Relaxed structures: ZrTiPt2Si2

Films of ZrTiPt2Si2 with (100) faces were cut to different thicknesses. Each has the bulk's composition, and bare surfaces. Indices refer to the conventional cell of the ordered crystal (Pmn21). The in-plane lattice was held at the bulk's, and all atoms relaxed.

ZrTiPt2Si2 (Pmn21), relaxed in r2SCAN (VASP):
{"group": "Pmn2_1", "cell": {"a": 3.856, "b": 6.505, "c": 7.46}, "sites": [["Pt", "2a", 0, 0.3973, 0.5647], ["Pt", "2a", 0, 0.8964, 0.9352], ["Si", "2a", 0, 0.0047, 0.6244], ["Si", "2a", 0, 0.5189, 0.8771], ["Ti", "2a", 0, 0.2778, 0.1749], ["Zr", "2a", 0, 0.7727, 0.3237]]}

ZrTiPt2Si2 (Pmn21), relaxed in PBEsol (VASP):
{"group": "Pmn2_1", "cell": {"a": 3.837, "b": 6.453, "c": 7.433}, "sites": [["Pt", "2a", 0, 0.3969, 0.5636], ["Pt", "2a", 0, 0.8965, 0.9365], ["Si", "2a", 0, 0.0038, 0.625], ["Si", "2a", 0, 0.518, 0.8762], ["Ti", "2a", 0, 0.2787, 0.1754], ["Zr", "2a", 0, 0.7736, 0.3233]]}

The (100) surface of ZrTiPt2Si2 (Pmn21), 3.8 Å film, relaxed in r2SCAN (VASP):
12
Lattice="6.5051 0 0 0 7.4603 0 0 0 14.9186" pbc="T T F"
Si 0.138 6.56 6.187
Si 3.428 4.473 6.347
Pt 2.618 6.9 6.531
Zr 5.033 1.424 6.675
Pt 5.927 4.242 6.739
Ti 1.778 2.512 7.011
Ti 4.727 6.242 7.907
Pt 0.578 0.512 8.18
Zr 1.472 5.154 8.243
Pt 3.887 3.17 8.388
Si 3.077 0.743 8.572
Si 6.367 2.83 8.732

The (100) surface of ZrTiPt2Si2 (Pmn21), 3.8 Å film, relaxed in PBEsol (VASP):
12
Lattice="6.4526 0 0 0 7.4332 0 0 0 14.9186" pbc="T T F"
Si 0.138 6.504 6.181
Si 3.389 4.509 6.318
Pt 2.601 6.888 6.572
Zr 4.996 1.38 6.669
Pt 5.867 4.217 6.755
Ti 1.767 2.517 6.991
Ti 4.685 6.234 7.928
Pt 0.586 0.5 8.164
Zr 1.456 5.097 8.25
Pt 3.852 3.172 8.347
Si 3.064 0.792 8.601
Si 6.315 2.788 8.737

The (100) surface of ZrTiPt2Si2 (Pmn21), 5.8 Å film, relaxed in r2SCAN (VASP):
18
Lattice="6.5051 0 0 0 7.4603 0 0 0 16.8372" pbc="T T F"
Si 0.128 6.475 6.347
Si 3.418 4.704 6.362
Pt 2.564 7.007 6.545
Zr 5.025 1.183 6.562
Pt 5.81 4.189 6.59
Ti 1.821 2.6 6.762
Pt 0.566 0.546 8.419
Si 3.073 0.81 8.419
Si 6.347 2.849 8.419
Pt 3.824 3.157 8.419
Zr 1.537 5.116 8.419
Ti 4.805 6.081 8.419
Ti 1.821 2.6 10.075
Pt 5.81 4.189 10.247
Zr 5.025 1.183 10.275
Pt 2.564 7.007 10.292
Si 3.418 4.704 10.475
Si 0.128 6.475 10.491

The (100) surface of ZrTiPt2Si2 (Pmn21), 5.8 Å film, relaxed in PBEsol (VASP):
18
Lattice="6.4526 0 0 0 7.4332 0 0 0 16.8372" pbc="T T F"
Si 0.121 6.451 6.349
Si 3.384 4.686 6.365
Zr 4.986 1.19 6.574
Pt 5.769 4.173 6.599
Pt 2.548 6.98 6.555
Ti 1.809 2.581 6.765
Pt 0.559 0.506 8.419
Si 3.049 0.836 8.419
Si 6.309 2.815 8.419
Pt 3.8 3.18 8.419
Zr 1.515 5.086 8.419
Ti 4.751 6.071 8.419
Ti 1.809 2.581 10.072
Pt 5.769 4.173 10.239
Zr 4.986 1.19 10.264
Pt 2.548 6.98 10.282
Si 3.384 4.686 10.472
Si 0.121 6.451 10.488

The (100) surface of ZrTiPt2Si2 (Pmn21), 7.7 Å film, relaxed in r2SCAN (VASP):
24
Lattice="6.5051 0 0 0 7.4603 0 0 0 18.7559" pbc="T T F"
Si 3.414 4.751 6.328
Si 0.137 6.431 6.313
Pt 2.552 7.031 6.541
Zr 5.081 1.156 6.569
Pt 5.782 4.173 6.602
Ti 1.888 2.624 6.754
Pt 0.597 0.517 8.436
Si 3.093 0.849 8.423
Si 6.417 2.834 8.435
Pt 3.841 3.191 8.427
Zr 1.511 5.082 8.374
Ti 4.758 6.124 8.365
Pt 5.908 4.247 10.32
Si 3.412 4.579 10.333
Si 0.088 6.564 10.321
Pt 2.664 6.921 10.329
Zr 4.994 1.351 10.382
Ti 1.747 2.393 10.391
Ti 4.617 6.354 12.002
Pt 0.723 0.443 12.154
Pt 3.953 3.301 12.215
Zr 1.424 4.886 12.187
Si 3.091 1.021 12.428
Si 6.368 2.7 12.443

The (100) surface of ZrTiPt2Si2 (Pmn21), 7.7 Å film, relaxed in PBEsol (VASP):
24
Lattice="6.4526 0 0 0 7.4332 0 0 0 18.7559" pbc="T T F"
Si 3.385 4.731 6.333
Si 0.129 6.408 6.319
Zr 5.041 1.17 6.586
Pt 5.743 4.154 6.615
Pt 2.532 7 6.555
Ti 1.87 2.602 6.763
Pt 0.593 0.5 8.428
Si 3.073 0.861 8.433
Pt 3.818 3.196 8.424
Zr 1.492 5.058 8.377
Ti 4.705 6.108 8.373
Si 6.373 2.812 8.451
Pt 5.86 4.216 10.328
Si 3.379 4.578 10.323
Si 0.08 6.529 10.305
Pt 2.634 6.912 10.331
Zr 4.961 1.341 10.379
Ti 1.747 2.391 10.382
Ti 4.582 6.318 11.993
Pt 0.709 0.437 12.141
Pt 3.921 3.284 12.201
Zr 1.411 4.886 12.17
Si 3.067 1.014 12.423
Si 6.324 2.692 12.437
